Monoclinic Zn5S2SeTe2 from first principles

The starting structure is that of ZnTe (F-43m), with 2/5 of the Te replaced by S and 1/5 of the Te replaced by Se in one ordered arrangement.

Structure relaxed by HSE06 in our DFT code. Also run on that structure: G0W0@r2SCAN (VASP). Relaxed separately: r2SCAN (our DFT code).

Computing times, on virtual CPUs of a shared AMD EPYC server
Method | k-points | One run
HSE06 (our DFT code) | 4×4×4 | 1.9 min on 2 CPUs
r2SCAN (our DFT code) | 6×6×6 | 3.2 min on 1 CPU
r2SCAN+rVV10 (our DFT code) | 6×6×6 | 2 min on 1 CPU
TASK (GPAW) | 6×6×6 | not given
DD-r2SCANH+SOC (our DFT code) | 3×3×3 | 6.9 min on 6 CPUs
G0W0@r2SCAN (VASP) | 3×3×3 | not given
One run is the wall time to compute the 10-atom cell from scratch, at fixed geometry with those k-points, plus any analysis of its bands, orbitals and charges, which differs between methods. One run of DD-r2SCANH+SOC (our DFT code) leaves out the run for its permittivity. Semilocal runs correct the energies, forces and stresses of HSE06 (our DFT code) for a coarse k-mesh, and a single run's time leaves them out.

The G0W0@r2SCAN gap is rough, as its basis and k-mesh aren't fully converged. Spin-orbit coupling is left out of the properties listed below, though the crystal holds Te. The formation energy's elemental references include the S8 molecule. The HSE06 k-mesh is coarse, which can put its gap about 0.05 eV off.

data_Zn5S2SeTe2
_symmetry_space_group_name_H-M 'Cm'
_symmetry_Int_Tables_number 8
_cell_length_a 13.546
_cell_length_b 4.084
_cell_length_c 9.976
_cell_angle_alpha 90
_cell_angle_beta 119.79
_cell_angle_gamma 90
loop_
_atom_site_label
_atom_site_fract_x
_atom_site_fract_y
_atom_site_fract_z
S1 0.8001 0 0.4596
S2 0.398 0 0.8436
Zn1 0.2077 0 0.3295
Zn2 0.9809 0 0.4766
Zn3 0.8127 0 0.7052
Zn4 0.5874 0 0.8988
Zn5 0.4091 0 0.0881
Se1 0.0014 0 0.2426
Te1 0.5977 0 0.643
Te2 0.205 0 0.0631

At 0 K, HSE06 finds no imaginary vibration at the zone centre.

Property | HSE06 | G0W0@r2SCAN | r2SCAN
Band gap (eV) | 1.96 | 2.26 | 1.54
Formation energy (eV/atom) | −0.772 | n/a | −0.753
Volume per atom (Å³) | 23.94 | n/a | 23.53
Harmonic-mean electron mass (m_e) | n/a | n/a | 0.144

In HSE06 the gap is direct. Local-orbital LDA in the program SIESTA disagrees on the band gap, giving 0.93 eV. AM05 in the program VASP disagrees on the band gap, giving 0.94 eV.